Crystal record: Hf3CSb (Cmcm)

The starting structure is a calculated one from the Alexandria database (agm002258800).

How was it computed?
r2SCAN: meta-GGA DFT (our DFT code), gave the structure
PBEsol: plane-wave DFT (our DFT code), relaxed for itself
MACE-MPA-0: machine-learned potential, relaxed for itself

Computing times, on virtual CPUs of a shared AMD EPYC server
Method | k-points | One run
r2SCAN (our DFT code) | 10×10×4 | 68 s on 2 CPUs
r2SCAN (VASP) | 10×10×4 | not given
PBEsol (our DFT code) | 10×10×4 | 82 s on 1 CPU
MS0 (VASP) | 10×10×4 | not given
HSE06 (our DFT code) | 10×10×4 | 57 s on 16 CPUs
MACE-MPA-0 | n/a | under 1 s on 1 CPU
One run is the wall time to compute the 10-atom cell from scratch, at fixed geometry with those k-points, plus any analysis of its bands, orbitals and charges, which differs between methods.

The formation energy's elemental references include diamond-cubic C. The density of states is a broadened average over interpolated bands, and can be 20% or more from the value at the Fermi level itself.

Where are the atoms?
{"space_group": "Cmcm (No. 63)", "abc_angstrom": [3.524, 11.49, 8.881], "angles": [90, 90, 90], "sites": [["C", "4a", 0, 0, 0], ["Sb", "4c", 0, 0.2541, 0.25], ["Hf", "4c", 0, 0.046, 0.75], ["Hf", "8f", 0, 0.625, 0.0489]]}

What does the calculation predict?
Property | r2SCAN | PBEsol | MACE-MPA-0
Formation energy (eV/atom) | −0.814 | −0.772 | −0.726
Volume per atom (Å³) | 17.98 | 17.58 | 17.96
Bulk modulus (GPa) | n/a | 155 | 158
Density of states at E_F (states/eV per atom) | 0.39 | 0.40 | n/a
Shear modulus (GPa) | n/a | 85 | 74
Debye temperature from elasticity (K) | n/a | 330 | 309
Highest phonon at Γ (cm⁻¹) | n/a | 606 | 465

It has no band gap in r2SCAN, and the states at the Fermi level are mainly Hf d. It has none in HSE06 either.

What is known of its stability?
At 0 K, PBEsol finds no imaginary vibration at the zone centre.